Relaxed structures: WReS3Se

In WReS3Se, every Re atom was replaced by Nb, Hf or Ta. Each began in the structure of WReS3Se, and the atoms and the lattice relaxed within its symmetry.

WNbS3Se (P3m1), relaxed in PBE+D3(BJ) (VASP):
{"group": "P3m1", "cell": {"a": 3.251, "c": 12.195}, "sites": [["Nb", "1c", "2/3", "1/3", 0.2589], ["S", "1b", "1/3", "2/3", 0.3866], ["S", "1c", "2/3", "1/3", 0.6205], ["S", "1c", "2/3", "1/3", 0.873], ["Se", "1b", "1/3", "2/3", 0.1141], ["W", "1b", "1/3", "2/3", 0.7468]]}

WHfS3Se (P3m1), relaxed in PBE+D3(BJ) (VASP) (doubtful):
{"group": "P3m1", "cell": {"a": 3.347, "c": 12.273}, "sites": [["Hf", "1c", "2/3", "1/3", 0.259], ["S", "1b", "1/3", "2/3", 0.3871], ["S", "1c", "2/3", "1/3", 0.624], ["S", "1c", "2/3", "1/3", 0.87], ["Se", "1b", "1/3", "2/3", 0.1129], ["W", "1b", "1/3", "2/3", 0.7469]]}

WTaS3Se (P3m1), relaxed in PBE+D3(BJ) (VASP):
{"group": "P3m1", "cell": {"a": 3.256, "c": 12.23}, "sites": [["S", "1b", "1/3", "2/3", 0.386], ["S", "1c", "2/3", "1/3", 0.6212], ["S", "1c", "2/3", "1/3", 0.8727], ["Se", "1b", "1/3", "2/3", 0.1146], ["Ta", "1c", "2/3", "1/3", 0.2586], ["W", "1b", "1/3", "2/3", 0.7469]]}

WTaS3Se (P3m1), held on the lattice of WReS3Se, relaxed in PBE+D3(BJ) (VASP):
{"group": "P3m1", "cell": {"a": 3.139, "c": 12.431}, "sites": [["S", "1b", "1/3", "2/3", 0.3885], ["S", "1c", "2/3", "1/3", 0.619], ["S", "1c", "2/3", "1/3", 0.8733], ["Se", "1b", "1/3", "2/3", 0.1138], ["Ta", "1c", "2/3", "1/3", 0.2594], ["W", "1b", "1/3", "2/3", 0.746]]}
